Relaxed structures: Co3Al

In Co3Al, every Co atom was replaced by Ni, Cu or Ir. Each began in the structure of Co3Al, and the atoms and the lattice relaxed within its symmetry.

Ni3Al (P-3m1), spin-polarized, relaxed in PBE:
{"group": "P-3m1", "cell": {"a": 2.611, "c": 7.889}, "sites": [["Al", "1a", 0, 0, 0], ["Ni", "1b", 0, 0, 0.5], ["Ni", "2d", "1/3", "2/3", 0.2462]]}

Cu3Al (P-3m1), relaxed in PBE:
{"group": "P-3m1", "cell": {"a": 2.679, "c": 8.263}, "sites": [["Al", "1a", 0, 0, 0], ["Cu", "1b", 0, 0, 0.5], ["Cu", "2d", "1/3", "2/3", 0.2521]]}

Ir3Al (P-3m1), relaxed in PBE:
{"group": "P-3m1", "cell": {"a": 2.779, "c": 8.554}, "sites": [["Al", "1a", 0, 0, 0], ["Ir", "1b", 0, 0, 0.5], ["Ir", "2d", "1/3", "2/3", 0.2388]]}

Ir3Al (P-3m1), held on the lattice of Co3Al, relaxed in PBE:
{"group": "P-3m1", "cell": {"a": 2.593, "c": 7.939}, "sites": [["Al", "1a", 0, 0, 0], ["Ir", "1b", 0, 0, 0.5], ["Ir", "2d", "1/3", "2/3", 0.2355]]}
